Relaxed structures: SnGeSi4

Films of SnGeSi4 with (11-20) faces were cut to different thicknesses. Hydrogen caps every broken bond. The in-plane lattice was held at the bulk's, and all atoms relaxed.

SnGeSi4 (P3m1), relaxed in r2SCAN (VASP):
{"group": "P3m1", "cell": {"a": 4.005, "c": 9.827}, "sites": [["Ge", "1b", "1/3", "2/3", 0.8166], ["Si", "1a", 0, 0, 0.4988], ["Si", "1a", 0, 0, 0.7384], ["Si", "1c", "2/3", "1/3", 0.1861], ["Si", "1c", "2/3", "1/3", 0.4245], ["Sn", "1b", "1/3", "2/3", 0.0855]]}

SnGeSi4 (P3m1), relaxed in PBE (VASP):
{"group": "P3m1", "cell": {"a": 4.037, "c": 9.903}, "sites": [["Ge", "1b", "1/3", "2/3", 0.8162], ["Si", "1a", 0, 0, 0.4985], ["Si", "1a", 0, 0, 0.7376], ["Si", "1c", "2/3", "1/3", 0.1868], ["Si", "1c", "2/3", "1/3", 0.4248], ["Sn", "1b", "1/3", "2/3", 0.0861]]}

The (11-20) surface of SnGeSi4 (P3m1), 4.0 Å film, hydrogen-capped, relaxed in r2SCAN (VASP):
24
Lattice="9.8281 0 0 0 6.9377 0 0 0 17.8049" pbc="T T F"
H 8.469 2.089 6.436
H 2.304 0.551 6.665
H 8.495 4.937 6.693
H 5.122 6.341 6.719
H 5.416 2.815 6.779
H 2.079 4.158 6.768
Sn 8.965 1.193 7.815
Ge 1.757 1.212 7.941
Si 8.023 5.746 7.853
Si 2.57 3.458 7.99
Si 4.914 3.491 8.012
Si 5.686 5.72 7.954
Si 4.914 0.023 9.793
Si 2.57 6.927 9.815
Si 5.686 2.251 9.851
Ge 1.757 4.681 9.863
Si 8.023 2.277 9.952
Sn 8.965 4.662 9.99
H 2.079 0.689 11.037
H 5.416 6.284 11.026
H 8.495 1.468 11.112
H 5.122 2.872 11.086
H 2.304 4.02 11.14
H 8.469 5.558 11.369

The (11-20) surface of SnGeSi4 (P3m1), 4.0 Å film, hydrogen-capped, relaxed in PBE (VASP):
24
Lattice="9.9029 0 0 0 6.9916 0 0 0 17.8049" pbc="T T F"
H 8.53 2.101 6.415
H 2.321 0.556 6.644
H 8.55 4.979 6.681
H 5.163 6.382 6.707
H 5.457 2.848 6.765
H 2.106 4.187 6.753
Sn 9.03 1.201 7.807
Ge 1.772 1.222 7.933
Si 8.079 5.793 7.851
Si 2.596 3.483 7.986
Si 4.952 3.522 8.011
Si 5.73 5.761 7.953
Si 4.952 0.026 9.794
Si 2.596 6.979 9.818
Si 5.73 2.266 9.852
Ge 1.772 4.717 9.872
Si 8.079 2.297 9.954
Sn 9.03 4.697 9.998
H 5.457 6.344 11.04
H 2.106 0.692 11.052
H 8.55 1.483 11.124
H 5.163 2.886 11.098
H 2.321 4.052 11.161
H 8.53 5.596 11.39

The (11-20) surface of SnGeSi4 (P3m1), 6.1 Å film, hydrogen-capped, relaxed in r2SCAN (VASP):
30
Lattice="9.8281 0 0 0 6.9377 0 0 0 19.8232" pbc="T T F"
H 8.558 2.123 6.411
H 8.393 4.939 6.608
H 2.367 0.518 6.734
H 5.435 2.847 6.801
H 2.083 4.12 6.769
H 5.037 6.366 6.806
Sn 8.995 1.176 7.779
Si 7.99 5.759 7.786
Ge 1.788 1.188 7.993
Si 2.575 3.453 8.009
Si 4.92 3.492 8.046
Si 5.658 5.743 8.013
Si 4.931 0.011 9.912
Si 5.7 2.277 9.912
Si 8.047 2.265 9.912
Ge 1.757 4.651 9.912
Sn 8.944 4.663 9.912
Si 2.569 6.925 9.912
Ge 1.788 1.188 11.83
Si 2.575 3.453 11.814
Si 4.92 3.492 11.777
Si 5.658 5.743 11.81
Sn 8.995 1.176 12.044
Si 7.99 5.759 12.037
H 5.435 2.847 13.022
H 5.037 6.366 13.017
H 2.367 0.518 13.089
H 2.083 4.12 13.055
H 8.393 4.939 13.215
H 8.558 2.123 13.413

The (11-20) surface of SnGeSi4 (P3m1), 6.1 Å film, hydrogen-capped, relaxed in PBE (VASP):
30
Lattice="9.9029 0 0 0 6.9916 0 0 0 19.8232" pbc="T T F"
H 8.613 2.134 6.383
H 8.446 4.981 6.586
H 2.385 0.518 6.705
H 2.115 4.152 6.744
H 5.482 2.881 6.783
H 5.074 6.408 6.789
Sn 9.058 1.184 7.763
Si 8.044 5.805 7.776
Ge 1.802 1.198 7.975
Si 2.604 3.477 7.995
Si 4.96 3.522 8.04
Si 5.7 5.786 8.007
Si 4.969 0.014 9.912
Si 5.744 2.294 9.912
Si 8.105 2.281 9.912
Ge 1.776 4.687 9.912
Sn 9.009 4.697 9.912
Si 2.593 6.981 9.912
Ge 1.802 1.198 11.848
Si 2.604 3.477 11.828
Si 4.96 3.522 11.783
Si 5.7 5.786 11.816
Si 8.044 5.805 12.047
Sn 9.058 1.184 12.06
H 5.482 2.881 13.04
H 5.074 6.408 13.035
H 2.385 0.518 13.118
H 2.115 4.152 13.079
H 8.446 4.981 13.238
H 8.613 2.134 13.44

The (11-20) surface of SnGeSi4 (P3m1), 8.1 Å film, hydrogen-capped, relaxed in r2SCAN (VASP):
36
Lattice="9.8281 0 0 0 6.9377 0 0 0 21.8414" pbc="T T F"
H 8.607 2.116 6.351
H 8.338 4.94 6.567
H 2.388 0.512 6.763
H 2.071 4.123 6.803
H 5.462 2.847 6.852
H 5.005 6.373 6.853
Sn 8.995 1.172 7.737
Si 7.979 5.765 7.756
Ge 1.789 1.181 8.015
Si 2.579 3.446 8.033
Si 5.65 5.752 8.049
Si 4.918 3.497 8.083
Si 8.033 2.278 9.855
Ge 1.777 4.639 9.946
Sn 8.964 4.654 9.863
Si 2.567 6.929 9.948
Si 4.933 0.01 9.963
Si 5.688 2.292 9.958
Ge 1.777 1.17 11.896
Si 2.567 3.46 11.894
Si 4.933 3.479 11.879
Si 5.688 5.761 11.883
Sn 8.964 1.185 11.978
Si 8.033 5.747 11.986
Si 4.918 0.028 13.758
Si 5.65 2.283 13.793
Ge 1.789 4.65 13.827
Si 2.579 6.914 13.809
Si 7.979 2.296 14.085
Sn 8.995 4.641 14.104
H 2.071 0.654 15.038
H 5.005 2.904 14.989
H 5.462 6.316 14.989
H 2.388 3.981 15.079
H 8.338 1.471 15.274
H 8.607 5.585 15.49

The (11-20) surface of SnGeSi4 (P3m1), 8.1 Å film, hydrogen-capped, relaxed in PBE (VASP):
36
Lattice="9.9029 0 0 0 6.9916 0 0 0 21.8414" pbc="T T F"
H 8.662 2.126 6.313
H 8.393 4.979 6.54
H 2.407 0.515 6.725
H 5.508 2.879 6.83
H 2.104 4.156 6.772
H 5.04 6.415 6.831
Sn 9.059 1.18 7.711
Si 8.032 5.811 7.738
Ge 1.805 1.192 7.988
Si 2.608 3.471 8.012
Si 5.693 5.794 8.037
Si 4.957 3.528 8.072
Si 8.089 2.294 9.845
Ge 1.793 4.675 9.939
Sn 9.026 4.689 9.858
Si 2.592 6.985 9.938
Si 4.973 0.011 9.958
Si 5.73 2.309 9.953
Ge 1.793 1.179 11.903
Si 2.592 3.489 11.903
Si 4.973 3.507 11.884
Si 5.73 5.805 11.888
Sn 9.026 1.193 11.984
Si 8.089 5.79 11.996
Si 4.957 0.032 13.77
Si 5.693 2.299 13.805
Si 2.608 6.967 13.829
Ge 1.805 4.688 13.854
Si 8.032 2.315 14.103
Sn 9.059 4.676 14.13
H 5.04 2.919 15.01
H 5.508 6.374 15.011
H 2.104 0.66 15.07
H 2.407 4.011 15.117
H 8.393 1.483 15.302
H 8.662 5.622 15.529
